Relaxed structures: GeS2O8

In GeS2O8, a fraction x of the S atoms was replaced by Se. Every composition used one cell of 11 atoms with 2 of these sites, and the atoms and the lattice relaxed.

GeS2O8 (C2/m), relaxed in PBEsol+D3(BJ) (GPAW):
{"group": "C2/m", "cell": {"a": 9.085, "b": 6.953, "c": 4.447, "beta": 97.79}, "sites": [["Ge", "2a", 0, 0, 0], ["O", "4i", 0.1456, 0.5, 0.252], ["O", "4i", 0.1682, 0, 0.3124], ["O", "8j", 0.1117, 0.168, 0.7784], ["S", "4i", 0.1985, 0, 0.6543]]}

GeS2O8 (C2/m), relaxed in r2SCAN+rVV10 (our DFT code):
{"group": "C2/m", "cell": {"a": 9.187, "b": 6.683, "c": 4.444, "beta": 97.77}, "sites": [["Ge", "2a", 0, 0, 0], ["O", "4i", 0.1513, 0.5, 0.2555], ["O", "4i", 0.163, 0, 0.3155], ["O", "8j", 0.1106, 0.173, 0.7812], ["S", "4i", 0.1953, 0, 0.6545]]}

GeS2O8 (C2/m), relaxed in HSE06+D3 (VASP) (doubtful: it relaxed to a cell whose proportions differ from the given one's by over 8%):
{"group": "C2/m", "cell": {"a": 8.817, "b": 7.368, "c": 4.434, "beta": 96.49}, "sites": [["Ge", "2a", 0, 0, 0], ["O", "4i", 0.1389, 0.5, 0.2704], ["O", "4i", 0.1666, 0, 0.3151], ["O", "8j", 0.1168, 0.1553, 0.7805], ["S", "4i", 0.2036, 0, 0.6484]]}

GeS2O8 (C2/m), relaxed in LDA (CP2K):
{"group": "C2/m", "cell": {"a": 9.13, "b": 6.671, "c": 4.427, "beta": 98.9}, "sites": [["Ge", "2a", 0, 0, 0], ["O", "4i", 0.1483, 0.5, 0.2388], ["O", "4i", 0.1654, 0, 0.3189], ["O", "8j", 0.1096, 0.1733, 0.7854], ["S", "4i", 0.1965, 0, 0.6626]]}

GeSeSO8 (Cm), relaxed in rVV10 (our DFT code):
{"group": "Cm", "cell": {"a": 9.237, "b": 7.013, "c": 4.624, "beta": 98.22}, "sites": [["Ge", "2a", 0.4956, 0.5, 0.9981], ["O", "2a", 0.143, 0.5, 0.2482], ["O", "2a", 0.1723, 0, 0.2903], ["O", "2a", 0.3273, 0.5, 0.6743], ["O", "2a", 0.3826, 0, 0.7618], ["O", "4b", 0.1026, 0.1802, 0.7945], ["O", "4b", 0.3841, 0.3325, 0.2179], ["S", "2a", 0.2976, 0.5, 0.342], ["Se", "2a", 0.2082, 0, 0.6605]]}

GeSeSO8 (Cm), relaxed in PBEsol+D3(BJ) (GPAW):
{"group": "Cm", "cell": {"a": 9.149, "b": 7.083, "c": 4.542, "beta": 97.83}, "sites": [["Ge", "2a", 0.4954, 0.5, 0.9975], ["O", "2a", 0.145, 0.5, 0.2538], ["O", "2a", 0.1705, 0, 0.285], ["O", "2a", 0.3294, 0.5, 0.6809], ["O", "2a", 0.3798, 0, 0.7565], ["O", "4b", 0.1015, 0.1765, 0.7909], ["O", "4b", 0.3857, 0.3356, 0.2208], ["S", "2a", 0.2999, 0.5, 0.3456], ["Se", "2a", 0.2056, 0, 0.6572]]}

GeSeSO8 (Cm), relaxed in r2SCAN+rVV10 (our DFT code):
{"group": "Cm", "cell": {"a": 9.276, "b": 6.804, "c": 4.542, "beta": 97.89}, "sites": [["Ge", "2a", 0.4958, 0.5, 0.9978], ["O", "2a", 0.1515, 0.5, 0.257], ["O", "2a", 0.1645, 0, 0.2901], ["O", "2a", 0.3353, 0.5, 0.6775], ["O", "2a", 0.372, 0, 0.7529], ["O", "4b", 0.1008, 0.1812, 0.7935], ["O", "4b", 0.3869, 0.3307, 0.2176], ["S", "2a", 0.3037, 0.5, 0.3447], ["Se", "2a", 0.2017, 0, 0.6577]]}

GeSeSO8 (Cm), relaxed in HSE06+D3 (VASP) (doubtful: it relaxed to a cell whose proportions differ from the given one's by over 8%):
{"group": "Cm", "cell": {"a": 8.921, "b": 7.58, "c": 4.534, "beta": 96.3}, "sites": [["Ge", "2a", 0.4953, 0.5, 0.9979], ["O", "2a", 0.14, 0.5, 0.2744], ["O", "2a", 0.1686, 0, 0.2858], ["O", "2a", 0.3318, 0.5, 0.6793], ["O", "2a", 0.3856, 0, 0.7376], ["O", "4b", 0.1057, 0.1617, 0.7914], ["O", "4b", 0.3809, 0.3495, 0.22], ["S", "2a", 0.2957, 0.5, 0.3531], ["Se", "2a", 0.2098, 0, 0.6492]]}

GeSeSO8 (Cm), relaxed in LDA (CP2K):
{"group": "Cm", "cell": {"a": 9.19, "b": 6.838, "c": 4.527, "beta": 99.37}, "sites": [["Ge", "2a", 0.4954, 0.5, 0.9977], ["O", "2a", 0.1468, 0.5, 0.2353], ["O", "2a", 0.1687, 0, 0.2933], ["O", "2a", 0.3315, 0.5, 0.6718], ["O", "2a", 0.3789, 0, 0.7747], ["O", "4b", 0.0989, 0.1811, 0.7996], ["O", "4b", 0.3874, 0.3315, 0.2122], ["S", "2a", 0.3012, 0.5, 0.3344], ["Se", "2a", 0.2049, 0, 0.6692]]}

GeSe2O8 (C2/m), relaxed in rVV10 (our DFT code):
{"group": "C2/m", "cell": {"a": 9.4, "b": 7.037, "c": 4.751, "beta": 99.52}, "sites": [["Ge", "2a", 0, 0, 0], ["O", "4i", 0.1204, 0.5, 0.2336], ["O", "4i", 0.1731, 0, 0.3019], ["O", "8j", 0.1053, 0.1786, 0.7995], ["Se", "4i", 0.2071, 0, 0.666]]}

GeSe2O8 (C2/m), relaxed in PBEsol+D3(BJ) (GPAW):
{"group": "C2/m", "cell": {"a": 9.3, "b": 7.114, "c": 4.658, "beta": 99.08}, "sites": [["Ge", "2a", 0, 0, 0], ["O", "4i", 0.123, 0.5, 0.2378], ["O", "4i", 0.1715, 0, 0.2964], ["O", "8j", 0.1039, 0.1748, 0.7957], ["Se", "4i", 0.2046, 0, 0.6625]]}

GeSe2O8 (C2/m), relaxed in r2SCAN+rVV10 (our DFT code):
{"group": "C2/m", "cell": {"a": 9.341, "b": 6.911, "c": 4.654, "beta": 98.91}, "sites": [["Ge", "2a", 0, 0, 0], ["O", "4i", 0.1272, 0.5, 0.2439], ["O", "4i", 0.1668, 0, 0.3], ["O", "8j", 0.1041, 0.1776, 0.7978], ["Se", "4i", 0.2027, 0, 0.6619]]}

GeSe2O8 (C2/m), relaxed in HSE06+D3 (VASP) (doubtful: it relaxed to a cell whose proportions differ from the given one's by over 8%):
{"group": "C2/m", "cell": {"a": 9.056, "b": 7.773, "c": 4.644, "beta": 96.9}, "sites": [["Ge", "2a", 0, 0, 0], ["O", "4i", 0.1172, 0.5, 0.2625], ["O", "4i", 0.1697, 0, 0.2932], ["O", "8j", 0.1081, 0.1569, 0.7933], ["Se", "4i", 0.2091, 0, 0.6503]]}

GeSe2O8 (C2/m), relaxed in LDA (CP2K):
{"group": "C2/m", "cell": {"a": 9.267, "b": 6.924, "c": 4.647, "beta": 100.48}, "sites": [["Ge", "2a", 0, 0, 0], ["O", "4i", 0.1208, 0.5, 0.2222], ["O", "4i", 0.1716, 0, 0.3029], ["O", "8j", 0.1024, 0.1779, 0.8033], ["Se", "4i", 0.2056, 0, 0.6724]]}
